Relaxed structures: LiBe2PbGe

In LiBe2PbGe, every Pb atom was replaced by Si, Cd or Sn. Each began in the structure of LiBe2PbGe, and the atoms and the lattice relaxed within its symmetry.

LiBe2SnGe (P4/nmm), held on the lattice of LiBe2PbGe, relaxed in PBE (VASP):
{"group": "P4/nmm", "origin": 2, "cell": {"a": 3.914, "c": 11.116}, "sites": [["Be", "2b", 0.25, 0.75, 0.5], ["Be", "2c", 0.25, 0.25, 0.8708], ["Ge", "2a", 0.25, 0.75, 0], ["Li", "2c", 0.25, 0.25, 0.2247], ["Sn", "2c", 0.25, 0.25, 0.6477]]}
